InGa2AlO6 (C2/c)

The starting structure is a calculated one from the Alexandria database (agm004976144).

The geometry is from HSE06 (our DFT code, 420 eV cutoff) under symmetry constraints. Values from r2SCAN (our DFT code) and the machine-learned potential SevenNet-0 follow a separate relaxation.

Computing times, on virtual CPUs of a shared Intel Xeon server
Method | k-points | One run
HSE06 (our DFT code) | 4×4×4 | 4.5 min on 2 CPUs
HSE06 (VASP) | 3×3×3 | not given
r2SCAN (our DFT code) | 4×4×4 | 1.7 min on 4 CPUs
r2SCAN+rVV10 (our DFT code) | 4×4×4 | 91 s on 1 CPU
sX-LDA (VASP) | 2×2×3 | not given
SevenNet-0 | n/a | 1.1 s on 1 CPU
One run is the wall time to compute the 20-atom cell from scratch, at fixed geometry with those k-points, plus any analysis of its bands, orbitals and charges, which differs between methods. Semilocal runs correct the energies, forces and stresses of HSE06 (VASP) for a coarse k-mesh, and a single run's time leaves them out.

Property | HSE06 | r2SCAN | SevenNet-0
Band gap (eV) | 3.88 | 2.75 | n/a
Formation energy (eV/atom) | −2.141 | −2.297 | −2.082
Volume per atom (Å³) | 11.01 | 11.01 | 11.45
Bulk modulus (GPa) | n/a | n/a | 156
Harmonic-mean electron mass (m_e) | n/a | 0.285 | n/a
Shear modulus (GPa) | n/a | n/a | 66

In HSE06 the gap is nearly direct; the valence edge is mainly O p; the conduction edge is mainly O s, Ga s and In s.

At 0 K, PBEsol in our DFT code finds no imaginary vibration at the zone centre.

The crystal is monoclinic (C2/c). Its primitive cell in extended XYZ format, in Å:
20
Lattice="4.7209 -4.4948 0.0017 4.7209 4.4948 0.0017 -0.7495 0 5.1895" pbc="T T T"
O 5.276 -2.123 2.998
O 3.416 2.123 2.195
O 3.042 -2.123 4.79
O 5.651 2.123 0.403
O 0.993 0.91 0.721
O 7.699 -0.91 4.472
O 8.074 0.91 1.877
O 0.618 -0.91 3.315
O 5.868 -0.777 0.659
O 2.824 0.777 4.534
O 3.199 -0.777 1.939
O 5.493 0.777 3.253
Al 4.159 1.999 3.894
Al 4.534 -1.999 1.299
Ga 5.862 -0.829 4.13
Ga 2.83 0.829 1.063
Ga 2.455 -0.829 3.658
Ga 6.237 0.829 1.535
In 4.159 -3.647 3.894
In 4.534 3.647 1.299